Crystal record: MnFeAgAl3 (I4/mmm)

This crystal was built from Fe2AgAl3 (P4/mmm) by replacing 50% of the Fe by Mn in an ordered pattern.

Structure relaxed by PBEsol in a DFT program. Relaxed separately: the hybrid HSE06 and the machine-learned potential PET-OMat-S.

Computing times, on virtual CPUs of a shared AMD EPYC server
Method | k-points | One run
PBEsol | 8×8×8 | 1.7 min on 1 CPU
HSE06 | 8×8×8 | 66 s on 16 CPUs
PET-OMat-S | n/a | under 1 s on 1 CPU
PBEsol+DMFT (w2dynamics) | 10×10×10 | not given
One run is the wall time to compute the 12-atom cell from scratch, at fixed geometry with those k-points, plus any analysis of its bands, orbitals and charges, which differs between methods. DMFT's k-points and times are for primitive cells, which can have fewer atoms, and one run covers its bands and all the iterations of its loop.

The formation energy's elemental references include antiferromagnetic fcc Mn. HSE06 tends to make a metal's bands too wide and its moments too large, so a GGA is often nearer to measurement. Bulk MnFeAgAl3 was computed with parallel spins. At its relaxed geometry under PBEsol, the lower of two antiparallel starts ends within 15 meV per magnetic atom, so the true order is left open.

Property | PBEsol | HSE06 | PET-OMat-S
Formation energy (eV/atom) | −0.229 | n/a | −0.224
Spin moment per atom (μB) | 0.38 | 0.95 | n/a
Volume per atom (Å³) | 13.26 | n/a | 13.87
Bulk modulus (GPa) | 140 | n/a | 116

It has no band gap in PBEsol, and the states at the Fermi level are mainly Mn d and Fe d. It has none in HSE06 either. r2SCAN in a DFT program has no result, as it relaxes the crystal to another structure. Dynamical mean-field theory (PBEsol+DMFT in w2dynamics; U = 6.6 eV and J = 0.82 eV on Fe d; U = 6 eV and J = 0.76 eV on Mn d) describes the paramagnet at 600 K. Such results depend on U and J. The paramagnet is a metal whose quasiparticles are damped, so its mass enhancement is rough. It has a mass enhancement of 3.6 and unscreened d moments of up to 1.9 μB.

At 0 K, PBEsol finds no imaginary vibration at the zone centre. Its PBEsol energy of mixing from Fe2AgAl3 and Mn2AgAl3 in the P4/mmm structure is +17 meV/atom.

data_MnFeAgAl3
_symmetry_space_group_name_H-M 'I4/mmm'
_symmetry_Int_Tables_number 139
_cell_length_a 4.024
_cell_length_b 4.024
_cell_length_c 19.661
_cell_angle_alpha 90
_cell_angle_beta 90
_cell_angle_gamma 90
loop_
_atom_site_label
_atom_site_fract_x
_atom_site_fract_y
_atom_site_fract_z
Al1 0 0.5 0.25
Al2 0 0.5 0.1007
Mn1 0 0 0.1743
Fe1 0 0 0.326
Ag1 0 0 0
Ag2 0 0 0.5